Relaxed structures: Mg5Zn3O8

One point defect at a time was put into Mg5Zn3O8: O vacancy (site 3 of 8); O vacancy (site 5 of 8); O vacancy (site 6 of 8). The perfect cell has 32 atoms. Its lattice was held, and the atoms relaxed.

Mg5Zn3O8 (Pm), relaxed in r2SCAN (VASP):
{"group": "Pm", "cell": {"a": 5.175, "b": 2.991, "c": 9.91, "beta": 100.04}, "sites": [["Mg", "1a", 0.2502, 0, 0.7515], ["Mg", "1a", 0.9996, 0, 0.9981], ["Mg", "1b", 0.25, 0.5, 0.2489], ["Mg", "1b", 0.5003, 0.5, 0.0001], ["Mg", "1b", 0.7503, 0.5, 0.7515], ["O", "1a", 0.1274, 0, 0.3717], ["O", "1a", 0.3704, 0, 0.1226], ["O", "1a", 0.625, 0, 0.8757], ["O", "1a", 0.8766, 0, 0.6303], ["O", "1b", 0.1253, 0.5, 0.8751], ["O", "1b", 0.3762, 0.5, 0.6307], ["O", "1b", 0.6216, 0.5, 0.3737], ["O", "1b", 0.878, 0.5, 0.1203], ["Zn", "1a", 0.5001, 0, 0.5024], ["Zn", "1a", 0.7499, 0, 0.2473], ["Zn", "1b", 0.999, 0.5, 0.5]]}

Mg5Zn3O8 (Pm), relaxed in PBEsol (VASP):
{"group": "Pm", "cell": {"a": 5.187, "b": 2.998, "c": 9.921, "beta": 100.04}, "sites": [["Mg", "1a", 0.2502, 0, 0.7509], ["Mg", "1a", 0.9992, 0, 0.9982], ["Mg", "1b", 0.2497, 0.5, 0.2497], ["Mg", "1b", 0.5002, 0.5, 0.0004], ["Mg", "1b", 0.7503, 0.5, 0.7509], ["O", "1a", 0.1272, 0, 0.3724], ["O", "1a", 0.3701, 0, 0.1229], ["O", "1a", 0.6248, 0, 0.8755], ["O", "1a", 0.8767, 0, 0.6296], ["O", "1b", 0.1251, 0.5, 0.8749], ["O", "1b", 0.3765, 0.5, 0.6299], ["O", "1b", 0.6224, 0.5, 0.374], ["O", "1b", 0.8775, 0.5, 0.1209], ["Zn", "1a", 0.5013, 0, 0.5025], ["Zn", "1a", 0.749, 0, 0.2474], ["Zn", "1b", 0.9996, 0.5, 0.4997]]}

A neutral O vacancy (site 3 of 8) in Mg5Zn3O8 (Pm), 32-atom cell, relaxed in r2SCAN (VASP):
31
Lattice="-5.1754 2.9907 0.0004 -5.1754 -2.9907 0.0004 3.4494 0 9.7578" pbc="T T T"
Mg -2.584 -1.482 0.008
Mg -2.584 1.482 0.008
O -6.02 -1.497 1.196
O -8.674 0 1.217
O -3.473 0 1.163
O -6.02 1.497 1.196
Mg -4.273 -1.42 2.362
Zn -6.929 0 2.427
Mg -4.273 1.42 2.362
Zn -1.476 0 2.628
O -2.706 -1.527 3.65
O -5.185 0 3.613
O -2.706 1.527 3.65
Zn -0.816 -1.393 4.81
Zn -0.816 1.393 4.81
Zn -8.6 0 4.928
Zn -3.469 0 4.908
O -6.89 0 6.119
O -4.328 -1.502 6.157
O -1.759 0 6.176
O -4.328 1.502 6.157
Mg -2.589 -1.503 7.325
Mg -5.197 0 7.321
Mg -0.016 0 7.34
Mg -2.589 1.503 7.325
O -0.872 -1.499 8.542
O 1.722 0 8.54
O -0.872 1.499 8.542
O -3.465 0 8.558
Mg -1.736 0 9.723
Mg 3.438 0 9.742

A neutral O vacancy (site 3 of 8) in Mg5Zn3O8 (Pm), 32-atom cell, relaxed in PBEsol (VASP):
31
Lattice="-5.1866 2.9975 0 -5.1866 -2.9975 0 3.4577 0 9.7688" pbc="T T T"
Mg -2.589 -1.486 0.011
Mg -2.589 1.486 0.011
O -6.034 -1.501 1.202
O -8.69 0 1.222
O -3.478 0 1.17
O -6.034 1.501 1.202
Mg -4.283 -1.427 2.375
Zn -6.939 0 2.431
Mg -4.283 1.427 2.375
Zn -1.484 0 2.628
O -5.198 0 3.626
O -2.707 -1.533 3.66
O -2.707 1.533 3.66
Zn -0.824 -1.395 4.81
Zn -0.824 1.395 4.81
Zn -8.624 0 4.933
Zn -3.475 0 4.914
O -6.904 0 6.116
O -4.338 -1.505 6.155
O -1.762 0 6.175
O -4.338 1.505 6.155
Mg -2.593 -1.507 7.327
Mg -5.207 0 7.322
Mg -0.015 0 7.343
Mg -2.593 1.507 7.327
O -0.872 -1.502 8.549
O 1.727 0 8.548
O -0.872 1.502 8.549
O -3.471 0 8.564
Mg -1.737 0 9.735
Mg 3.448 0 9.754

A neutral O vacancy (site 5 of 8) in Mg5Zn3O8 (Pm), 32-atom cell, relaxed in r2SCAN (VASP):
31
Lattice="-5.1754 2.9907 0.0004 -5.1754 -2.9907 0.0004 3.4494 0 9.7578" pbc="T T T"
Mg -7.748 -1.495 0.016
O -6.011 -1.495 1.179
O -8.641 0.002 1.205
O -3.466 -0.002 1.204
O -6.015 1.495 1.18
Mg -4.309 -1.495 2.435
Zn -6.897 0.002 2.42
Zn -1.721 -0.002 2.42
Mg -4.31 1.495 2.428
O -2.604 -1.495 3.646
O -5.157 0 3.628
O 0.018 0 3.627
O -2.604 1.495 3.647
Zn -0.87 -1.495 4.872
Zn -3.454 -0.002 4.897
Zn 1.721 0.002 4.897
Zn -0.871 1.495 4.882
O -4.317 -1.495 6.15
O -6.905 0.003 6.144
O -1.729 -0.003 6.144
O -4.318 1.495 6.152
Mg -2.591 -1.495 7.337
Mg -5.174 0.008 7.322
Mg 0.001 -0.008 7.322
Mg -2.601 1.495 7.321
O -0.862 -1.495 8.54
O -3.453 -0.001 8.545
O 1.722 0.001 8.545
Mg -1.728 -2.983 9.75
Mg -1.728 -0.008 9.75
Mg -4.312 1.495 9.756

A neutral O vacancy (site 5 of 8) in Mg5Zn3O8 (Pm), 32-atom cell, relaxed in PBEsol (VASP):
31
Lattice="-5.1866 2.9975 0 -5.1866 -2.9975 0 3.4577 0 9.7688" pbc="T T T"
Mg -7.766 -1.499 0.019
Mg -2.593 -1.499 0.001
O -6.028 -1.499 1.186
O -8.663 0.002 1.208
O -3.476 -0.002 1.208
O -6.032 1.499 1.186
Mg -4.322 -1.499 2.444
Zn -6.917 0.002 2.425
Zn -1.73 -0.002 2.425
Mg -4.322 1.499 2.437
O -5.171 0 3.638
O 0.016 0 3.638
O -2.608 -1.499 3.653
O -2.606 1.499 3.653
Zn -0.868 -1.499 4.874
Zn -3.455 -0.002 4.902
Zn 1.732 0.002 4.902
Zn -0.866 1.499 4.883
O -4.323 -1.499 6.149
O -6.916 0.002 6.144
O -1.73 -0.002 6.144
O -4.324 1.499 6.15
Mg -2.594 -1.499 7.339
Mg -5.183 0.009 7.323
Mg 0.004 -0.009 7.323
Mg -2.604 1.499 7.323
O -0.864 -1.499 8.547
O -3.461 -0.001 8.553
O 1.726 0.001 8.553
Mg -1.734 -2.99 9.762
Mg -1.734 -0.008 9.762

A neutral O vacancy (site 6 of 8) in Mg5Zn3O8 (Pm), 32-atom cell, relaxed in r2SCAN (VASP):
31
Lattice="-5.1754 2.9907 0.0004 -5.1754 -2.9907 0.0004 3.4494 0 9.7578" pbc="T T T"
Mg -2.607 -1.491 0.018
Mg -5.184 0 0
Mg -2.607 1.491 0.018
O -6.032 -1.494 1.152
O -8.672 0 1.178
O -3.487 0 1.166
O -6.032 1.494 1.152
Mg -4.337 -1.52 2.448
Zn -6.917 0 2.41
Zn -1.737 0 2.422
Mg -4.337 1.52 2.448
O -2.636 -1.495 3.611
O -5.157 0 3.59
O -0.051 0 3.63
O -2.636 1.495 3.611
Zn -6.007 -1.487 4.881
Zn -3.442 0 4.864
Zn -6.007 1.487 4.881
Zn -8.204 0 5.084
O -4.325 -1.474 6.161
O -1.744 0 6.162
O -4.325 1.474 6.161
Mg -0.002 0 7.293
Mg -2.626 -1.447 7.363
Mg -5.143 0 7.355
Mg -2.626 1.447 7.363
O -0.884 -1.509 8.502
O 1.717 0 8.516
O -0.884 1.509 8.502
O -3.468 0 8.562
Mg 3.43 0 9.737

A neutral O vacancy (site 6 of 8) in Mg5Zn3O8 (Pm), 32-atom cell, relaxed in PBEsol (VASP):
31
Lattice="-5.1866 2.9975 0 -5.1866 -2.9975 0 3.4577 0 9.7688" pbc="T T T"
Mg -2.612 -1.495 0.02
Mg -2.612 1.495 0.02
O -6.045 -1.497 1.159
O -8.691 0 1.184
O -3.494 0 1.174
O -6.045 1.497 1.159
Zn -6.93 0 2.412
Zn -1.74 0 2.426
Mg -4.347 -1.523 2.457
Mg -4.347 1.523 2.457
O -2.638 -1.499 3.62
O -5.174 0 3.603
O -0.057 0 3.637
O -2.638 1.499 3.62
Zn -6.02 -1.494 4.882
Zn -3.452 0 4.875
Zn -6.02 1.494 4.882
Zn -8.21 0 5.087
O -4.335 -1.478 6.156
O -1.748 0 6.16
O -4.335 1.478 6.156
Mg 0 0 7.295
Mg -2.63 -1.453 7.364
Mg -5.158 0 7.355
Mg -2.63 1.453 7.364
O -0.885 -1.512 8.51
O 1.721 0 8.524
O -0.885 1.512 8.51
O -3.476 0 8.569
Mg 3.438 0 9.749
Mg -1.738 0 9.767
